Relaxed structures: Sc4RhAu2Ga

Hydrostatic pressure was applied to Sc4RhAu2Ga. The atoms and the lattice relaxed at each pressure.

Sc4RhAu2Ga (R-3m), at 1.5 GPa, relaxed in r2SCAN (VASP):
{"group": "R-3m", "cell": {"a": 4.712, "c": 22.972}, "sites": [["Au", "6c", 0, 0, 0.2447], ["Ga", "3b", 0, 0, 0.5], ["Rh", "3a", 0, 0, 0], ["Sc", "6c", 0, 0, 0.1201], ["Sc", "6c", 0, 0, 0.3714]]}

Sc4RhAu2Ga (R-3m), at 1.5 GPa, relaxed in PBEsol (VASP):
{"group": "R-3m", "cell": {"a": 4.668, "c": 22.78}, "sites": [["Au", "6c", 0, 0, 0.244], ["Ga", "3b", 0, 0, 0.5], ["Rh", "3a", 0, 0, 0], ["Sc", "6c", 0, 0, 0.1198], ["Sc", "6c", 0, 0, 0.3712]]}

Sc4RhAu2Ga (R-3m), at 3 GPa, relaxed in r2SCAN (VASP):
{"group": "R-3m", "cell": {"a": 4.693, "c": 22.881}, "sites": [["Au", "6c", 0, 0, 0.2447], ["Ga", "3b", 0, 0, 0.5], ["Rh", "3a", 0, 0, 0], ["Sc", "6c", 0, 0, 0.1202], ["Sc", "6c", 0, 0, 0.3714]]}

Sc4RhAu2Ga (R-3m), at 3 GPa, relaxed in PBEsol (VASP):
{"group": "R-3m", "cell": {"a": 4.65, "c": 22.689}, "sites": [["Au", "6c", 0, 0, 0.244], ["Ga", "3b", 0, 0, 0.5], ["Rh", "3a", 0, 0, 0], ["Sc", "6c", 0, 0, 0.1199], ["Sc", "6c", 0, 0, 0.3712]]}

Sc4RhAu2Ga (R-3m), at 4.5 GPa, relaxed in r2SCAN (VASP):
{"group": "R-3m", "cell": {"a": 4.674, "c": 22.796}, "sites": [["Au", "6c", 0, 0, 0.2447], ["Ga", "3b", 0, 0, 0.5], ["Rh", "3a", 0, 0, 0], ["Sc", "6c", 0, 0, 0.1203], ["Sc", "6c", 0, 0, 0.3715]]}

Sc4RhAu2Ga (R-3m), at 4.5 GPa, relaxed in PBEsol (VASP):
{"group": "R-3m", "cell": {"a": 4.632, "c": 22.605}, "sites": [["Au", "6c", 0, 0, 0.2441], ["Ga", "3b", 0, 0, 0.5], ["Rh", "3a", 0, 0, 0], ["Sc", "6c", 0, 0, 0.12], ["Sc", "6c", 0, 0, 0.3713]]}

Sc4RhAu2Ga (R-3m), at 6 GPa, relaxed in r2SCAN (VASP):
{"group": "R-3m", "cell": {"a": 4.657, "c": 22.713}, "sites": [["Au", "6c", 0, 0, 0.2447], ["Ga", "3b", 0, 0, 0.5], ["Rh", "3a", 0, 0, 0], ["Sc", "6c", 0, 0, 0.1204], ["Sc", "6c", 0, 0, 0.3716]]}

Sc4RhAu2Ga (R-3m), at 6 GPa, relaxed in PBEsol (VASP):
{"group": "R-3m", "cell": {"a": 4.615, "c": 22.523}, "sites": [["Au", "6c", 0, 0, 0.2441], ["Ga", "3b", 0, 0, 0.5], ["Rh", "3a", 0, 0, 0], ["Sc", "6c", 0, 0, 0.1201], ["Sc", "6c", 0, 0, 0.3714]]}
